Relaxed structures: YB2

In YB2, every B atom was replaced by C, P or Ga. Each began in the structure of YB2, and the atoms and the lattice relaxed within its symmetry.

YB2 (P6/mmm), relaxed in PW91 (SIESTA):
{"group": "P6/mmm", "cell": {"a": 3.306, "c": 3.841}, "sites": [["B", "2d", "1/3", "2/3", 0.5], ["Y", "1a", 0, 0, 0]]}

YC2 (P6/mmm), unstable to distortion according to a learned potential, relaxed in r2SCAN (VASP):
{"group": "P6/mmm", "cell": {"a": 3.229, "c": 3.633}, "sites": [["C", "2d", "1/3", "2/3", 0.5], ["Y", "1a", 0, 0, 0]]}

YC2 (P6/mmm), unstable to distortion according to a learned potential, relaxed in PBE (VASP):
{"group": "P6/mmm", "cell": {"a": 3.189, "c": 3.67}, "sites": [["C", "2d", "1/3", "2/3", 0.5], ["Y", "1a", 0, 0, 0]]}

YC2 (P6/mmm), unstable to distortion according to a learned potential, relaxed in rSCAN (VASP):
{"group": "P6/mmm", "cell": {"a": 3.203, "c": 3.641}, "sites": [["C", "2d", "1/3", "2/3", 0.5], ["Y", "1a", 0, 0, 0]]}

YC2 (P6/mmm), unstable to distortion according to a learned potential, relaxed in PW91 (SIESTA):
{"group": "P6/mmm", "cell": {"a": 3.231, "c": 3.649}, "sites": [["C", "2d", "1/3", "2/3", 0.5], ["Y", "1a", 0, 0, 0]]}

YP2 (P6/mmm), unstable to distortion according to a learned potential, relaxed in r2SCAN (VASP):
{"group": "P6/mmm", "cell": {"a": 4.149, "c": 3.755}, "sites": [["P", "2d", "1/3", "2/3", 0.5], ["Y", "1a", 0, 0, 0]]}

YP2 (P6/mmm), unstable to distortion according to a learned potential, relaxed in PBE (VASP):
{"group": "P6/mmm", "cell": {"a": 4.163, "c": 3.742}, "sites": [["P", "2d", "1/3", "2/3", 0.5], ["Y", "1a", 0, 0, 0]]}

YP2 (P6/mmm), unstable to distortion according to a learned potential, relaxed in rSCAN (VASP):
{"group": "P6/mmm", "cell": {"a": 4.144, "c": 3.745}, "sites": [["P", "2d", "1/3", "2/3", 0.5], ["Y", "1a", 0, 0, 0]]}

YP2 (P6/mmm), unstable to distortion according to a learned potential, relaxed in PW91 (SIESTA):
{"group": "P6/mmm", "cell": {"a": 4.184, "c": 3.75}, "sites": [["P", "2d", "1/3", "2/3", 0.5], ["Y", "1a", 0, 0, 0]]}

YGa2 (P6/mmm), relaxed in r2SCAN (VASP):
{"group": "P6/mmm", "cell": {"a": 4.173, "c": 4.143}, "sites": [["Ga", "2d", "1/3", "2/3", 0.5], ["Y", "1a", 0, 0, 0]]}

YGa2 (P6/mmm), relaxed in PW91 (SIESTA):
{"group": "P6/mmm", "cell": {"a": 4.224, "c": 4.122}, "sites": [["Ga", "2d", "1/3", "2/3", 0.5], ["Y", "1a", 0, 0, 0]]}

YC2 (P6/mmm), held on the lattice of YB2, relaxed in r2SCAN (VASP):
{"group": "P6/mmm", "cell": {"a": 3.301, "c": 3.862}, "sites": [["C", "2d", "1/3", "2/3", 0.5], ["Y", "1a", 0, 0, 0]]}

YC2 (P6/mmm), held on the lattice of YB2, relaxed in PBE (VASP):
{"group": "P6/mmm", "cell": {"a": 3.296, "c": 3.854}, "sites": [["C", "2d", "1/3", "2/3", 0.5], ["Y", "1a", 0, 0, 0]]}

YC2 (P6/mmm), held on the lattice of YB2, relaxed in rSCAN (VASP):
{"group": "P6/mmm", "cell": {"a": 3.294, "c": 3.855}, "sites": [["C", "2d", "1/3", "2/3", 0.5], ["Y", "1a", 0, 0, 0]]}

YC2 (P6/mmm), held on the lattice of YB2, relaxed in PW91 (SIESTA):
{"group": "P6/mmm", "cell": {"a": 3.306, "c": 3.841}, "sites": [["C", "2d", "1/3", "2/3", 0.5], ["Y", "1a", 0, 0, 0]]}
